Relaxed structures: MgNi2AsO6

One point defect at a time was put into MgNi2AsO6: Ni vacancy (site 2 of 2); Mg interstitial; Cu interstitial. The perfect cell has 40 atoms. Its lattice was held, and the atoms relaxed.

MgNi2AsO6 (R3), spin-polarized, relaxed in r2SCAN:
{"group": "R3", "cell": {"a": 4.928, "c": 13.528}, "sites": [["As", "3a", 0, 0, 0.4838], ["Mg", "3a", 0, 0, 0.9959], ["Ni", "3a", 0, 0, 0.2864], ["Ni", "3a", 0, 0, 0.7951], ["O", "9b", 0.0099, 0.7143, 0.3949], ["O", "9b", 0.0294, 0.3344, 0.5513]]}

MgNi2AsO6 (R3), spin-polarized, relaxed in PBEsol:
{"group": "R3", "cell": {"a": 4.926, "c": 13.489}, "sites": [["As", "3a", 0, 0, 0.5093], ["Mg", "3a", 0, 0, 0.9982], ["Ni", "3a", 0, 0, 0.1992], ["Ni", "3a", 0, 0, 0.7066], ["O", "9b", 0.0049, 0.3608, 0.7753], ["O", "9b", 0.0487, 0.6789, 0.266]]}

A neutral Ni vacancy (site 2 of 2) in MgNi2AsO6 (R3), 40-atom cell, spin-polarized, relaxed in r2SCAN:
{"group": "R3", "cell": {"a": 9.856, "c": 13.528}, "sites": [["As", "3a", 0, 0, 0.492], ["As", "9b", 0.0082, 0.5106, 0.4872], ["Mg", "3a", 0, 0, 0.9776], ["Mg", "9b", 0.1628, 0.3364, 0.3356], ["Ni", "3a", 0, 0, 0.2881], ["Ni", "9b", 0.0048, 0.5001, 0.7983], ["Ni", "9b", 0.1624, 0.8279, 0.6277], ["O", "9b", 0.0077, 0.8254, 0.2178], ["O", "9b", 0.0113, 0.8351, 0.893], ["O", "9b", 0.0128, 0.6733, 0.7352], ["O", "9b", 0.0173, 0.3496, 0.8841], ["O", "9b", 0.0387, 0.1981, 0.7244], ["O", "9b", 0.1514, 0.0101, 0.4018], ["O", "9b", 0.1669, 0.1555, 0.5593], ["O", "9b", 0.1727, 0.4769, 0.7257]]}

A neutral Ni vacancy (site 2 of 2) in MgNi2AsO6 (R3), 40-atom cell, spin-polarized, relaxed in PBEsol:
{"group": "R3", "cell": {"a": 9.852, "c": 13.489}, "sites": [["As", "3a", 0, 0, 0.4914], ["As", "9b", 0.0096, 0.5098, 0.4891], ["Mg", "3a", 0, 0, 0.9806], ["Mg", "9b", 0.1641, 0.3372, 0.3363], ["Ni", "3a", 0, 0, 0.2891], ["Ni", "9b", 0.0047, 0.4997, 0.7992], ["Ni", "9b", 0.1631, 0.828, 0.6291], ["O", "9b", 0.0009, 0.3209, 0.2197], ["O", "9b", 0.0085, 0.8272, 0.2204], ["O", "9b", 0.0086, 0.8353, 0.8938], ["O", "9b", 0.017, 0.6745, 0.7346], ["O", "9b", 0.0384, 0.1962, 0.725], ["O", "9b", 0.1513, 0.0104, 0.4006], ["O", "9b", 0.1688, 0.4773, 0.7285], ["O", "9b", 0.1701, 0.1576, 0.5585]]}

A neutral Mg interstitial in MgNi2AsO6 (R3), 40-atom cell, spin-polarized, relaxed in r2SCAN:
{"group": "R3", "cell": {"a": 9.856, "c": 13.528}, "sites": [["As", "3a", 0, 0, 0.9698], ["As", "9b", 0.0007, 0.5001, 0.9874], ["Mg", "3a", 0, 0, 0.1522], ["Mg", "3a", 0, 0, 0.5083], ["Mg", "9b", 0.0079, 0.5036, 0.496], ["Ni", "3a", 0, 0, 0.3201], ["Ni", "3a", 0, 0, 0.7786], ["Ni", "9b", 0.0012, 0.5023, 0.2957], ["Ni", "9b", 0.1681, 0.337, 0.1219], ["O", "9b", 0.0015, 0.3206, 0.7197], ["O", "9b", 0.0015, 0.8183, 0.7197], ["O", "9b", 0.0035, 0.6466, 0.8993], ["O", "9b", 0.0147, 0.1779, 0.2332], ["O", "9b", 0.0239, 0.8486, 0.3969], ["O", "9b", 0.151, 0.0092, 0.8919], ["O", "9b", 0.1572, 0.1477, 0.054], ["O", "9b", 0.1646, 0.4735, 0.2323]]}

A neutral Mg interstitial in MgNi2AsO6 (R3), 40-atom cell, spin-polarized, relaxed in PBEsol:
{"group": "R3", "cell": {"a": 9.852, "c": 13.489}, "sites": [["As", "3a", 0, 0, 0.9696], ["As", "9b", 0.0013, 0.4997, 0.989], ["Mg", "3a", 0, 0, 0.1529], ["Mg", "3a", 0, 0, 0.5099], ["Mg", "9b", 0.0079, 0.504, 0.4964], ["Ni", "3a", 0, 0, 0.3216], ["Ni", "3a", 0, 0, 0.779], ["Ni", "9b", 0.0012, 0.5024, 0.2962], ["Ni", "9b", 0.1674, 0.3363, 0.1234], ["O", "9b", 0.0028, 0.6454, 0.8996], ["O", "9b", 0.003, 0.323, 0.7216], ["O", "9b", 0.0032, 0.8206, 0.7205], ["O", "9b", 0.0133, 0.1768, 0.2352], ["O", "9b", 0.0212, 0.8479, 0.3991], ["O", "9b", 0.1528, 0.0113, 0.8915], ["O", "9b", 0.1589, 0.1502, 0.0546], ["O", "9b", 0.1622, 0.4728, 0.2329]]}

A neutral Cu interstitial in MgNi2AsO6 (R3), 40-atom cell, spin-polarized, relaxed in r2SCAN (doubtful):
{"group": "R3", "cell": {"a": 9.856, "c": 13.528}, "sites": [["As", "3a", 0, 0, 0.9681], ["As", "9b", 0.0002, 0.5005, 0.9885], ["Cu", "3a", 0, 0, 0.1514], ["Mg", "3a", 0, 0, 0.5074], ["Mg", "9b", 0.0067, 0.5041, 0.4958], ["Ni", "3a", 0, 0, 0.318], ["Ni", "3a", 0, 0, 0.7777], ["Ni", "9b", 0.0008, 0.5012, 0.2957], ["Ni", "9b", 0.1679, 0.3377, 0.1224], ["O", "9b", 0.0012, 0.8171, 0.7208], ["O", "9b", 0.0036, 0.6454, 0.8994], ["O", "9b", 0.0137, 0.3468, 0.3875], ["O", "9b", 0.014, 0.1802, 0.2328], ["O", "9b", 0.0226, 0.8488, 0.3964], ["O", "9b", 0.1506, 0.0073, 0.8918], ["O", "9b", 0.1597, 0.1465, 0.0521], ["O", "9b", 0.1638, 0.4748, 0.2336]]}

A neutral Cu interstitial in MgNi2AsO6 (R3), 40-atom cell, spin-polarized, relaxed in PBEsol:
{"group": "R3", "cell": {"a": 9.852, "c": 13.489}, "sites": [["As", "3a", 0, 0, 0.9705], ["As", "9b", 0.0009, 0.4991, 0.99], ["Cu", "3a", 0, 0, 0.1518], ["Mg", "3a", 0, 0, 0.5081], ["Mg", "9b", 0.0055, 0.5037, 0.497], ["Ni", "3a", 0, 0, 0.3184], ["Ni", "3a", 0, 0, 0.7799], ["Ni", "9b", 0.0007, 0.5022, 0.2964], ["Ni", "9b", 0.1668, 0.3362, 0.1241], ["O", "9b", 0.0013, 0.6429, 0.8992], ["O", "9b", 0.003, 0.8203, 0.7211], ["O", "9b", 0.0033, 0.3227, 0.7231], ["O", "9b", 0.0136, 0.1809, 0.2364], ["O", "9b", 0.0195, 0.848, 0.398], ["O", "9b", 0.1525, 0.0104, 0.8915], ["O", "9b", 0.1605, 0.4746, 0.2337], ["O", "9b", 0.165, 0.1529, 0.0506]]}
